HgZn3OTe3 (R3m)

This crystal was derived from HgZn3STe3 (R3m; itself made from ZnTe by substitution) by replacing S by O.

r2SCAN: meta-GGA DFT (our DFT code), gave the structure
PBEsol: plane-wave DFT (our DFT code), relaxed for itself
SevenNet-l3i5: machine-learned potential, relaxed for itself
Hartree-Fock: Hartree-Fock theory (VASP), at the r2SCAN geometry

Computing times, on virtual CPUs of a shared Intel Xeon server
Method | k-points | One run
r2SCAN (our DFT code) | 7×7×7 | 4.2 min on 1 CPU
PBEsol (our DFT code) | 7×7×7 | 2.4 min on 1 CPU
r2SCAN+D3(BJ)-ATM (our DFT code) | 7×7×7 | 2.1 min on 1 CPU
Hartree-Fock (VASP) | 4×4×4 | not given
HSE06 (our DFT code) | 4×4×4 | 3.4 min on 2 CPUs
SevenNet-l3i5 | n/a | under 1 s on 1 CPU
One run is the wall time to compute the 8-atom cell from scratch, at fixed geometry with those k-points, plus any analysis of its bands, orbitals and charges, which differs between methods. Semilocal runs correct the energies, forces and stresses of HSE06 (our DFT code) for a coarse k-mesh, and a single run's time leaves them out.

A machine-learned potential finds that this structure, once disturbed, distorts and gains at least 169 meV per atom. Spin-orbit coupling is left out of the properties listed below, though the crystal holds Hg and Te. Hartree-Fock is exact exchange with no correlation, and so no screening. Hartree-Fock typically makes a semiconductor's gap 5.9 eV too wide.

Trigonal, R3m (No. 160, hexagonal axes), with a = 4.186 Å, c = 40.708 Å
O 3a (0, 0, 0.0654)
Zn 3a (0, 0, 0.3898), 3a (0, 0, 0.1121), 3a (0, 0, 0.8679)
Te 3a (0, 0, 0.8039), 3a (0, 0, 0.5586), 3a (0, 0, 0.3261)
Hg 3a (0, 0, 0.6261)

Hg has 4 Te at 2.75 to 2.77 Å.

At 0 K, r2SCAN finds it unstable, with imaginary vibration at the zone centre (down to 181i cm⁻¹).

Property | Method and value
Band gap (eV) | r2SCAN gives 0.00, PBEsol gives 0.00, Hartree-Fock gives 4.99
Formation energy (eV/atom) | r2SCAN gives −0.423, PBEsol gives −0.318, SevenNet-l3i5 gives −0.364
Volume per atom (Å³) | r2SCAN gives 25.74, PBEsol gives 25.12, SevenNet-l3i5 gives 26.67
Highest TO phonon at Γ (cm⁻¹) | r2SCAN gives 531, PBEsol gives 513, SevenNet-l3i5 gives 490

It has no band gap in r2SCAN. It has none in HSE06 either.